PtFeCo3Ni3 (C2/m)

PtFeCo3Ni3 was modelled from MnFeNi6 (Fm-3m; itself made from Ni3Fe by substitution) by replacing Mn by Pt, then replacing 50% of the Ni by Co in an ordered pattern.

How was it computed?
PBEsol: plane-wave DFT (VASP), gave the structure
PET-OMat-S: machine-learned potential, relaxed for itself

Computing times, on virtual CPUs of a shared server
Method | k-points | One run
PBEsol (VASP) | 9×9×9 | 5 min on 16 CPUs
PET-OMat-S | n/a | under 1 s on 1 CPU
One run is the wall time to compute the 8-atom cell from scratch, at fixed geometry with those k-points, plus any analysis of its bands, orbitals and charges, which differs between methods.

The density of states is a broadened average over interpolated bands, and can be 20% or more from the value at the Fermi level itself. The spins were started parallel, and another order may lie lower.

Where are the atoms?
The crystal is monoclinic (C2/m). Its primitive cell in JSON:
{"lattice_angstrom": [[-2.498, -2.492, 3.5555], [-2.5223, 2.5223, 3.5597], [-5.0144, 0.0244, 0.0042]], "species": ["Pt", "Fe", "Ni", "Ni", "Ni", "Co", "Co", "Co"], "fractional": [[0.5, 0.5, 0.5], [0.0, 0.0, 0.0], [0.5, 0.0, 0.0], [0.0, 0.5, 0.0], [0.0, 0.5, 0.5], [0.0, 0.0, 0.5], [0.5, 0.5, 0.0], [0.5, 0.0, 0.5]]}

What is known of its stability?
At 0 K, PET-OMat-S finds no imaginary vibration in a supercell of 64 atoms.

What does the calculation predict?
Property | PBEsol | PET-OMat-S
Formation energy (eV/atom) | −0.030 | −0.043
Spin moment per atom (μB) | 1.24 | n/a
Volume per atom (Å³) | 11.17 | 11.66
Bulk modulus (GPa) | n/a | 203
Density of states within 0.4 eV of E_F (states/eV per atom) | 1.09 | n/a

It has no band gap in PBEsol, and the states at the Fermi level are mainly Co d and Ni d.